Relaxed structures: MgVO3

The amount of Ni in MgVO3 was varied, by putting it in place of one V atom in cells of 30 and 20 atoms. In each cell the atoms and the lattice relaxed.

Ni substituting for V in MgVO3 (Cmcm), 16.7% Ni, spin-polarized, relaxed in r2SCAN:
30
Lattice="-5.255 0 5.233 2.6205 -5.0451 5.226 2.6205 5.0451 5.226" pbc="T T T"
Mg 0.01 0.748 2.676
O -3.864 -0.023 3.993
O -1.395 -0.008 3.984
O 1.346 0.081 4.049
O -0.005 -2.704 5.295
Mg -0.005 -0.762 5.295
V -2.627 0.674 5.309
V 2.617 0.674 5.282
O 2.617 2.315 5.331
Mg 2.62 4.274 5.291
O -3.9 0.08 6.544
O -1.356 0.081 6.541
O 1.385 -0.008 6.606
O 1.241 5.028 6.602
O -2.632 -2.372 7.912
O 2.603 -2.364 7.918
V 2.619 -0.721 7.914
Ni -2.632 -0.633 7.912
Mg -0.019 0.748 7.914
O 0.009 2.681 7.898
V -0.007 4.324 7.903
O 1.37 -0.017 9.215
O 3.868 -0.019 9.216
O -1.365 0.08 9.279
O -0.006 -2.73 10.485
Mg -0.009 -0.771 10.526
V 2.616 0.695 10.521
O -1.401 -0.023 11.831
O 1.364 -0.019 11.827
Mg -0.012 0.781 13.138

Ni substituting for V in MgVO3 (Cmcm), 16.7% Ni, spin-polarized, relaxed in PBEsol:
30
Lattice="-5.2451 0 5.2197 2.6172 -5.06 5.2144 2.6172 5.06 5.2144" pbc="T T T"
Mg 0.031 0.762 2.674
O -1.389 -0.037 3.949
O -3.854 -0.05 3.959
O 1.341 0.103 4.066
O -0.004 -2.751 5.283
Mg -0.004 -0.796 5.283
V -2.616 0.669 5.276
V 2.609 0.669 5.29
Mg 2.637 4.267 5.281
O 2.593 2.311 5.354
O -3.893 0.12 6.506
O -1.348 0.103 6.5
O 1.382 -0.037 6.617
O 1.239 5.047 6.583
O -2.626 -2.368 7.893
O 2.594 -2.353 7.921
V 2.617 -0.712 7.909
Ni -2.626 -0.608 7.893
Mg -0.038 0.762 7.892
O 0.016 2.708 7.859
V -0.007 4.348 7.871
O 1.371 -0.013 9.198
O 3.859 -0.031 9.208
O -1.359 0.12 9.28
O 0.017 -2.749 10.427
Mg -0.027 -0.793 10.499
V 2.614 0.668 10.497
O -1.399 -0.05 11.827
O 1.368 -0.031 11.787
Mg -0.009 0.843 13.107

Ni substituting for V in MgVO3 (Cmcm), 25% Ni, spin-polarized, relaxed in r2SCAN:
{"group": "Amm2", "cell": {"a": 10.457, "b": 5.251, "c": 10.085}, "sites": [["Mg", "2a", 0, 0, 0.0707], ["Mg", "2b", 0.5, 0, 0.081], ["Mg", "4c", 0.2513, 0, 0.9228], ["Ni", "2b", 0.5, 0, 0.4398], ["O", "2a", 0, 0, 0.2625], ["O", "2b", 0.5, 0, 0.2681], ["O", "4c", 0.2441, 0, 0.7286], ["O", "8f", 0.1248, 0.2357, 0.4962], ["O", "8f", 0.369, 0.2419, 0.5083], ["V", "2a", 0, 0, 0.4256], ["V", "4c", 0.2518, 0, 0.566]]}

Ni substituting for V in MgVO3 (Cmcm), 25% Ni, spin-polarized, relaxed in PBEsol (doubtful):
{"group": "Amm2", "cell": {"a": 10.426, "b": 5.233, "c": 10.147}, "sites": [["Mg", "2a", 0, 0, 0.0739], ["Mg", "2b", 0.5, 0, 0.083], ["Mg", "4c", 0.2515, 0, 0.9204], ["Ni", "2b", 0.5, 0, 0.4383], ["O", "2a", 0, 0, 0.266], ["O", "2b", 0.5, 0, 0.2678], ["O", "4c", 0.2463, 0, 0.7276], ["O", "8f", 0.1237, 0.2354, 0.4961], ["O", "8f", 0.3678, 0.2414, 0.5077], ["V", "2a", 0, 0, 0.4282], ["V", "4c", 0.2532, 0, 0.5658]]}
